Relaxed structures: Ti2Pt2GaSb

In Ti2Pt2GaSb, one Ti atom in 8 was replaced by Sc, V or Nb. All runs used one cell of 24 atoms, in which the atoms and the lattice relaxed.

Ti2Pt2GaSb (I-42d), relaxed in r2SCAN+rVV10:
{"group": "I-42d", "cell": {"a": 6.069, "c": 12.109}, "sites": [["Ga", "4a", 0, 0, 0], ["Pt", "8d", 0.2414, 0.25, 0.125], ["Sb", "4b", 0, 0, 0.5], ["Ti", "8c", 0, 0, 0.244]]}

Sc substituting for Ti in Ti2Pt2GaSb (I-42d), 1 in 8, relaxed in r2SCAN:
24
Lattice="-3.0546 3.058 6.1011 3.0546 -3.058 6.1011 6.1054 6.1121 0" pbc="T T T"
Ti -0.002 0.001 2.978
Ti 3.045 3.06 3.127
Ga 6.106 3.055 3.092
Sb 3.052 6.113 3.055
Pt 1.57 1.538 4.538
Pt 4.575 4.529 4.582
Sc -0.001 3.057 6.037
Ti 6.106 3.055 6.036
Sb 6.105 0.005 6.097
Ga 3.06 3.051 6.097
Ga 9.152 3.059 6.097
Sb 6.108 6.105 6.097
Ti 3.054 -0.001 6.169
Ti 3.052 6.113 6.178
Pt 1.579 -1.534 7.625
Pt 4.528 1.532 7.625
Pt 1.621 4.63 7.662
Pt 4.482 7.596 7.662
Ga 3.054 -0.001 9.14
Sb -0.001 3.057 9.108
Ti 3.055 3.055 9.079
Ti 0.007 -0.004 9.229
Pt 1.483 1.518 10.639
Pt 4.583 4.64 10.683

Sc substituting for Ti in Ti2Pt2GaSb (I-42d), 1 in 8, relaxed in PBEsol:
24
Lattice="-3.0377 3.042 6.0684 3.0377 -3.042 6.0684 6.0713 6.0798 0" pbc="T T T"
Sb 3.035 6.081 3.038
Ti 6.069 6.08 2.968
Ti 3.028 3.045 3.103
Ga 6.072 3.039 3.076
Pt 1.558 1.533 4.515
Pt 4.549 4.504 4.557
Sc -0.001 3.041 6.01
Ti 6.072 3.039 6.009
Ti 3.037 -0.001 6.131
Sb 6.07 0.006 6.065
Ga 3.042 3.036 6.065
Ga 9.103 3.042 6.065
Ti 3.035 6.081 6.135
Sb 6.074 6.072 6.065
Pt 1.571 -1.526 7.585
Pt 4.502 1.524 7.585
Pt 1.611 4.604 7.618
Pt 4.459 7.557 7.618
Ti 3.038 3.04 9.037
Ga 3.037 -0.001 9.092
Sb -0.001 3.041 9.06
Ti 0.008 -0.005 9.172
Pt 1.477 1.507 10.584
Pt 4.558 4.616 10.625

Sc substituting for Ti in Ti2Pt2GaSb (I-42d), 1 in 8, relaxed in r2SCAN+rVV10:
24
Lattice="-3.0441 3.0475 6.0809 3.0441 -3.0475 6.0809 6.0887 6.0956 0" pbc="T T T"
Sb 3.045 6.095 3.044
Ti 6.087 6.096 2.971
Ga 6.089 3.048 3.081
Ti 3.037 3.052 3.115
Pt 1.565 1.533 4.523
Pt 4.562 4.517 4.567
Sc 0 3.048 6.018
Ti 6.089 3.048 6.019
Ti 3.044 0 6.147
Sb 6.086 0.007 6.076
Ga 3.052 3.042 6.075
Ga 9.126 3.054 6.075
Sb 6.091 6.089 6.076
Ti 3.045 6.095 6.155
Pt 1.573 -1.528 7.6
Pt 4.516 1.528 7.6
Pt 1.617 4.617 7.637
Pt 4.472 7.574 7.637
Ga 3.044 0 9.109
Sb 0 3.048 9.075
Ti 3.046 3.047 9.052
Ti 0.008 -0.004 9.196
Pt 1.479 1.514 10.604
Pt 4.571 4.626 10.648

V substituting for Ti in Ti2Pt2GaSb (I-42d), 1 in 8, spin-polarized, relaxed in r2SCAN:
24
Lattice="-3.0313 3.0509 6.0721 3.0313 -3.0509 6.0721 6.0625 6.1018 0" pbc="T T T"
Sb 3.031 3.055 0.005
Ti 0.006 -0.002 2.971
Ga 0 3.051 3.043
Sb 3.031 6.102 3.035
Ti 3.026 3.051 3.106
Pt 1.513 1.577 4.559
Pt 4.543 4.518 4.553
V 0 3.051 5.972
Ti 6.063 3.051 5.999
Ga -3.021 3.048 6.073
Ga 3.021 3.054 6.073
Ti 3.031 6.102 6.139
Sb 6.063 6.098 6.077
Ti 3.031 0 6.15
Pt 1.577 -1.531 7.594
Pt 4.486 1.531 7.594
Pt 1.563 4.574 7.587
Pt 4.5 7.63 7.587
Ti 3.025 3.053 9.043
Sb 0 3.051 9.104
Ga 3.031 6.102 9.102
Ti 0.006 0 9.178
Pt 1.519 1.474 10.631
Pt 4.55 4.635 10.625

V substituting for Ti in Ti2Pt2GaSb (I-42d), 1 in 8, spin-polarized, relaxed in PBEsol:
24
Lattice="-3.015 3.0319 6.0347 3.015 -3.0319 6.0347 6.0331 6.067 0" pbc="T T T"
Sb 3.016 3.034 0.003
Ti 0.006 -0.002 2.957
Sb 3.016 0.001 3.021
Ga 0.001 3.033 3.024
Ti 3.012 3.034 3.082
Pt 1.5 1.579 4.537
Pt 4.523 4.492 4.524
V 0.001 3.033 5.944
Sb 0 -0.001 6.038
Ga -3.009 3.029 6.036
Ga 3.011 3.037 6.036
Ti 6.032 3.034 5.969
Ti 3.016 0.001 6.108
Ti 3.017 6.066 6.096
Pt 1.569 -1.519 7.548
Pt 4.462 1.521 7.548
Pt 1.551 4.538 7.534
Pt 4.483 7.594 7.534
Ti 3.01 3.036 8.992
Sb 6.032 3.034 9.049
Ga 3.017 6.066 9.04
Ti 0.005 -0.001 9.117
Pt 1.516 1.454 10.572
Pt 4.527 4.608 10.558

V substituting for Ti in Ti2Pt2GaSb (I-42d), 1 in 8, spin-polarized, relaxed in r2SCAN+rVV10:
24
Lattice="-3.0216 3.0411 6.0517 3.0216 -3.0411 6.0517 6.0435 6.0826 0" pbc="T T T"
Sb 3.021 3.045 0.005
Ti 0.006 -0.002 2.963
Ga 0 3.041 3.033
Ti 3.016 3.042 3.093
Pt 1.507 1.572 4.545
Pt 4.529 4.505 4.538
V 0 3.041 5.955
Ti 6.043 3.041 5.981
Ti 3.022 0 6.128
Ga -3.011 3.038 6.053
Ga 3.011 3.044 6.053
Ti 3.022 6.083 6.117
Sb 6.044 6.079 6.056
Pt 1.571 -1.526 7.568
Pt 4.472 1.526 7.568
Pt 1.557 4.559 7.561
Pt 4.487 7.606 7.561
Ti 3.016 3.043 9.015
Ti 0.006 0 9.145
Sb 0 3.041 9.074
Sb 6.043 3.041 9.076
Ga 3.022 6.083 9.071
Pt 1.515 1.469 10.596
Pt 4.536 4.619 10.589

Nb substituting for Ti in Ti2Pt2GaSb (I-42d), 1 in 8, relaxed in r2SCAN:
24
Lattice="-3.0485 3.0532 6.0836 3.0485 -3.0532 6.0836 6.093 6.1025 0" pbc="T T T"
Sb 3.045 6.103 3.043
Ti 6.09 6.095 2.965
Sb 3.047 -0.001 3.056
Ti 3.052 3.053 3.114
Pt 1.526 1.577 4.56
Pt 4.566 4.519 4.561
Nb -0.001 3.052 6.015
Ti 6.094 3.05 6.008
Sb 6.093 0.02 6.086
Ga 9.122 3.049 6.085
Ga 3.066 3.051 6.085
Sb 6.095 6.08 6.086
Ti 3.047 -0.001 6.163
Ti 3.045 6.103 6.158
Pt 1.586 -1.529 7.611
Pt 4.509 1.527 7.611
Pt 1.576 4.577 7.599
Pt 4.515 7.63 7.599
Ti 3.05 3.058 9.049
Ga 3.047 -0.001 9.11
Ga 3.045 6.103 9.124
Ti 6.087 6.1 9.198
Pt 1.52 1.474 10.643
Pt 4.573 4.635 10.645

Nb substituting for Ti in Ti2Pt2GaSb (I-42d), 1 in 8, relaxed in PBEsol:
24
Lattice="-3.032 3.0377 6.0509 3.032 -3.0377 6.0509 6.0593 6.0707 0" pbc="T T T"
Sb 3.031 -0.001 3.039
Ga 6.06 3.034 3.024
Sb 3.028 6.072 3.026
Ti 6.056 6.063 2.955
Ti 3.035 3.037 3.091
Pt 1.518 1.569 4.536
Pt 4.54 4.495 4.536
Nb -0.001 3.037 5.989
Ti 6.06 3.034 5.982
Ti 3.031 -0.001 6.124
Sb 6.06 0.02 6.053
Ga 3.048 3.035 6.053
Ga 9.073 3.033 6.053
Sb 6.061 6.049 6.053
Ti 3.028 6.072 6.118
Pt 1.577 -1.521 7.57
Pt 4.484 1.518 7.57
Pt 1.567 4.554 7.558
Pt 4.49 7.59 7.558
Ti 3.033 3.043 9.006
Ga 3.031 -0.001 9.062
Ti 6.054 6.069 9.142
Pt 1.512 1.466 10.587
Pt 4.548 4.611 10.587

Nb substituting for Ti in Ti2Pt2GaSb (I-42d), 1 in 8, relaxed in r2SCAN+rVV10:
24
Lattice="-3.039 3.0442 6.0637 3.039 -3.0442 6.0637 6.074 6.0843 0" pbc="T T T"
Sb 3.038 -0.001 3.045
Ga 6.075 3.041 3.032
Sb 3.036 6.085 3.033
Ti 6.071 6.077 2.958
Ti 3.043 3.044 3.102
Pt 1.522 1.571 4.544
Pt 4.551 4.506 4.546
Nb -0.001 3.043 5.997
Ti 6.075 3.041 5.991
Ti 3.038 -0.001 6.141
Sb 6.074 0.02 6.066
Ga 3.056 3.042 6.065
Ga 9.094 3.04 6.065
Ti 3.036 6.085 6.136
Sb 6.076 6.062 6.066
Pt 1.58 -1.524 7.586
Pt 4.496 1.522 7.586
Pt 1.571 4.565 7.575
Pt 4.501 7.606 7.575
Ti 3.04 3.049 9.022
Ga 3.038 -0.001 9.08
Ti 6.068 6.082 9.165
Pt 1.515 1.471 10.608
Pt 4.559 4.62 10.61
